Trigonal PbScAlSnO6 from first principles

PbScAlSnO6 was built from PbAl2SnO6 (R3; itself made from BiFeO3 by substitution) by replacing 50% of the Al by Sc in an ordered pattern.

How was it computed?
The geometry is from r2SCAN (VASP, 520 eV cutoff) under symmetry constraints. Single-point runs followed with the hybrid HSE06 (VASP). Values from PBEsol (GPAW) follow a separate relaxation.

Computing times, on virtual CPUs of a shared Intel Xeon server
Method | k-points | One run
r2SCAN (VASP) | 6×6×6 | not given
r2SCAN (GPAW) | 6×6×6 | 7.4 min on 8 CPUs
PBEsol (GPAW) | 6×6×6 | 3.8 min on 4 CPUs
mBJ (VASP) | 6×6×6 | not given
HSE06 (VASP) | 4×4×4 | not given
One run is the wall time to compute the 10-atom cell from scratch, at fixed geometry with those k-points, plus any analysis of its bands, orbitals and charges, which differs between methods.

Spin-orbit coupling is left out of the properties listed below, though the crystal holds Pb.

Where are the atoms?
data_PbScAlSnO6
_symmetry_space_group_name_H-M 'R3'
_symmetry_Int_Tables_number 146
_cell_length_a 5.359
_cell_length_b 5.359
_cell_length_c 14.538
_cell_angle_alpha 90
_cell_angle_beta 90
_cell_angle_gamma 120
loop_
_atom_site_label
_atom_site_fract_x
_atom_site_fract_y
_atom_site_fract_z
O1 0.3285 0.2206 0.1135
O2 0.037 0.3545 0.2937
Sc1 0 0 0.2219
Al1 0 0 0.7134
Sn1 0 0 0.0154
Pb1 0 0 0.4816

What does the calculation predict?
Band gap (eV): r2SCAN gives 2.81, HSE06 gives 3.60, PBEsol gives 2.24
Formation energy (eV/atom): r2SCAN gives −2.515, PBEsol gives −2.328
Volume per atom (Å³): r2SCAN gives 12.05, PBEsol gives 11.94
Harmonic-mean electron mass (m_e): r2SCAN gives 1.129, PBEsol gives 1.105

In r2SCAN the gap is indirect; the valence edge is mainly O p and Pb s; the conduction edge is mainly O p and Sn s.

What is known of its stability?
At 0 K, the machine-learned potential SevenNet-0 finds no imaginary vibration in a supercell of 80 atoms. Its r2SCAN energy of mixing from PbAl2SnO6 and PbSc2SnO6 in the R3 structure is −12 meV/atom.